Crystal record: ErLa2Mn8C6 (Fmmm)

The starting structure is that of La3Ru8B6 (Fmmm), with the La on one of its sites replaced by Er, Ru replaced by Mn, and B replaced by C.

VASP relaxed the atoms and the lattice in PBE, with PBE PAW potentials (C, Mn_pv, La, Er_3), a 520 eV cutoff, Gaussian smearing of 0.1 eV and 6×6×6 k-points along the computed cell's own vectors. The spins are collinear and spin–orbit coupling is left out, so no moment has an orbital part. An atom's moment is the part within a sphere round it, so the atoms' moments needn't add up to the cell's. In a test, such moments on V to Ni lay typically 0.2 to 0.4 μB from measured ordered moments. In a test, a search of spin orders like the one below ended with antiparallel spins for three in four known antiferromagnets, and with parallel ones for seven in eight ferromagnets.

Computing times, on virtual CPUs of a shared Intel Xeon server
Method | k-points | Work | Runs | Total CPU time
PBE (VASP) | 6×6×6 | 1 cell of 17 atoms, relaxed | 10 | 18 h
A total includes any relaxation, mostly from another method's geometry, and further runs for band edges, spin states, other properties or references, whose cells and meshes can differ.

The 4f electrons of Er are frozen in the core, as in Er³⁺, so no computed moment includes theirs. By Hund's rules the free ion has 9 μB, from spin and orbit together, and a crystal's field can lower that. The PBE formation energy is against the pure elements, each relaxed by the same method, and has no fitted corrections. In a test on known compounds, such values lay typically 0.05 eV per atom from measured enthalpies, and over 0.18 in one case of ten. It doesn't show whether the crystal is stable against other compounds.

Property | Method and value
Net spin moment of the 17-atom cell, without the 4f electrons of Er | PBE gives 0.00 μB
Formation energy | PBE gives −0.104 eV/atom
Volume | PBE gives 11.56 Å³ per atom

In PBE the state given has antiparallel spins that cancel, and no gap or one of under 0.1 eV. Its spins started with sizes of 4 μB on some of the Mn. The crystal was first relaxed from a start with parallel spins, and two other patterns of signs were then tried at that geometry. The lower lay 6 meV per atom of Mn below the first state, so it was relaxed in its turn and is the one given. The first had parallel spins, with a net moment of 7.78 μB for this cell. So small a difference leaves the true order open. The relaxation kept the symmetry of the atoms and their starting spins. Any distortions of under 0.02 Å were then averaged out.

The crystal is orthorhombic (Fmmm). Its 17-atom cell in fractional coordinates:
a, b, c = 5.096, 5.387, 8.515 Å; α, β, γ = 81.86°, 107.41°, 118.23°
C 0.3393 0.6786 0
C 0.6607 0.3214 0
C 0.8372 0.3304 0.3441
C 0.5069 0.6696 0.3441
C 0.1628 0.6696 0.6559
C 0.4931 0.3304 0.6559
Mn 0.0842 0.5 0.1684
Mn 0.5845 0 0.1689
Mn 0.4155 0 0.8311
Mn 0.75 0.5 0.5
Mn 0.25 0.5 0.5
Mn 0.9158 0.5 0.8316
Mn 0.4158 0.5 0.8316
Mn 0.5842 0.5 0.1684
La 0.1863 0 0.3725
La 0.8137 0 0.6275
Er 0 0 0

Spin moments in μB, without the 4f electrons of Er, in the same order of atoms:
PBE: 0.00 0.00 −0.04 −0.04 0.04 0.04 1.64 1.28 −1.28 0.00 0.00 −1.64 −1.64 1.64 −0.06 0.06 0.00